Crystal record: Sc4PdPtAl2 (Pmm2)

This crystal was built from Y2PtAl (Amm2) by making a 1 + 1 superlattice of Pt and Pd (001) planes (on the ordered crystal's own axes), then replacing Y by Sc.

VASP relaxed the cell in r2SCAN, with PBE PAW potentials (Al, Sc_sv, Pd, Pt), a 500 eV cutoff, Gaussian smearing of 0.1 eV. That geometry also served for r2SCAN-L (VASP). A copy was also relaxed with PBEsol (VASP) and the machine-learned potential PET-OMat-S.

Computing times, on virtual CPUs of a shared Intel Xeon server
Method | k-points | One run
r2SCAN (VASP) | 10×9×4 | not given
PBEsol (VASP) | 10×9×4 | not given
r2SCAN-L (VASP) | 10×9×4 | not given
PET-OMat-S | n/a | under 1 s on 1 CPU
PBEsol+DMFT (w2dynamics) | 10×8×4 | 7.3 min on 8 CPUs
One run is the wall time to compute the 8-atom cell from scratch, at fixed geometry with those k-points, plus any analysis of its bands, orbitals and charges, which differs between methods. DMFT's k-points and times are for primitive cells, which can have fewer atoms, and one run covers its bands and all the iterations of its loop.

r2SCAN-L is an orbital-free form of r2SCAN, which takes the density's Laplacian in place of the kinetic energy density. The density of states is a broadened average over interpolated bands, and can be 20% or more from the value at the Fermi level itself.

{"space_group": "Pmm2 (No. 25)", "abc_angstrom": [3.39, 4.35, 10.57], "angles": [90, 90, 90], "sites": [["Al", "1d", 0.5, 0.5, 0.925], ["Al", "1b", 0, 0.5, 0.4243], ["Sc", "1c", 0.5, 0, 0.5011], ["Sc", "1a", 0, 0, 0.0093], ["Sc", "1b", 0, 0.5, 0.7019], ["Sc", "1d", 0.5, 0.5, 0.2036], ["Pd", "1c", 0.5, 0, 0.7804], ["Pt", "1a", 0, 0, 0.2804]]}

Property | r2SCAN | PBEsol | PET-OMat-S | r2SCAN-L
Formation energy (eV/atom) | −0.778 | −0.714 | −0.727 | n/a
Volume per atom (Å³) | 19.48 | 18.89 | 19.62 | n/a
Bulk modulus (GPa) | n/a | n/a | 86 | n/a
Density of states at E_F (states/eV per atom) | 0.74 | 0.85 | n/a | 0.80

It has no band gap in r2SCAN, and the states at the Fermi level are mainly Sc d. Dynamical mean-field theory (PBEsol+DMFT in w2dynamics; U = 5.1 eV and J = 0.7 eV on Pd d) describes the paramagnet at 600 K. Such results depend on U and J. The paramagnet is a Fermi liquid. It has a mass enhancement of 1.0 and no large unscreened d moment.

At 0 K, PET-OMat-S finds it unstable, with imaginary vibration in a supercell of 64 atoms (down to 56i cm⁻¹).